Relaxed structures: CrIr

Superlattices of CrIr and FeIr were built with (100) interfaces. Each has n planes of Cr and then n of Fe, and n was varied. Indices refer to the conventional cell of the ordered crystal (Pmma). On the hexagonal axes of the simpler crystal in which Cr and Ir aren't told apart, (100) is of the type {0001}. Each stands free: its atoms and lattice relaxed, so the two kinds of layer share one in-plane lattice. The two pure crystals are given unstrained, in the same structure.

CrIr (Pmma), relaxed in PBEsol (GPAW):
{"group": "Pmma", "cell": {"a": 4.171, "b": 2.659, "c": 4.566}, "sites": [["Cr", "2e", 0.25, 0, 0.8371], ["Ir", "2f", 0.25, 0.5, 0.3177]]}
